Relaxed structures: CsTlPb2F6

One point defect at a time was put into CsTlPb2F6: F vacancy (next to 2 Pb and 1 Tl); Pb vacancy (site 1 of 2); Pb vacancy (site 2 of 2). The perfect cell has 30 atoms. Its lattice was held, and the atoms relaxed.

A neutral Pb vacancy (site 1 of 2) in CsTlPb2F6 (R3), 30-atom cell, relaxed in PBE (Quantum ESPRESSO):
29
Lattice="-6.9007 0 0 3.4504 -5.9762 0 0 0 16.3991" pbc="T T T"
F -2.697 -3.597 1.587
F -5.217 -1.842 1.587
F -2.437 -0.537 1.587
Tl 0 -3.984 1.708
Pb -3.45 -1.992 3.08
Cs 0 0 3.194
F -0.631 -5.652 4.113
F 1.76 -3.697 4.113
F -1.129 -2.603 4.113
Pb 0 -3.984 5.54
F 1.491 -5.645 7.098
F -2.183 -4.445 7.098
Tl -3.45 -1.992 7.078
F 0.693 -1.863 7.098
Pb 0 0 8.293
Cs 0 -3.984 9.359
F -3.919 -3.703 9.651
F -1.734 -1.542 9.651
F -4.698 -0.731 9.651
Pb -3.45 -1.992 11.013
F 0.721 -5.543 12.201
F -1.71 -3.829 12.201
F 0.989 -2.581 12.201
Tl 0 0 13.073
Pb 0 -3.984 13.451
F -1.163 -5.339 14.548
F 1.755 -4.314 14.548
F -0.592 -2.299 14.548
Cs -3.45 -1.992 15.723

A neutral Pb vacancy (site 2 of 2) in CsTlPb2F6 (R3), 30-atom cell, relaxed in PBE (Quantum ESPRESSO):
29
Lattice="-6.9007 0 0 3.4504 -5.9762 0 0 0 16.3991" pbc="T T T"
Pb 0 0 0.196
Tl 0 -3.984 0.975
F -2.971 -3.752 1.499
F -5.214 -1.528 1.499
F -2.166 -0.697 1.499
Pb -3.45 -1.992 2.85
F -0.507 -5.63 4.161
F 1.678 -3.601 4.161
F -1.171 -2.722 4.161
Cs 0 0 4.748
Pb 0 -3.984 5.403
F 1.163 -5.261 6.589
F -1.687 -4.353 6.589
F 0.525 -2.339 6.589
Tl -3.45 -1.992 7.66
Cs 0 -3.984 9.503
F -3.861 -3.671 9.617
F -1.791 -1.508 9.617
F -4.699 -0.797 9.617
Tl 0 0 11.004
Pb -3.45 -1.992 11.227
F 0.708 -5.721 12.233
F -1.858 -3.729 12.233
F 1.15 -2.502 12.233
Pb 0 -3.984 13.605
Cs -3.45 -1.992 15.224
F -1.511 -5.295 15.417
F 1.89 -4.637 15.417
F -0.38 -2.02 15.417
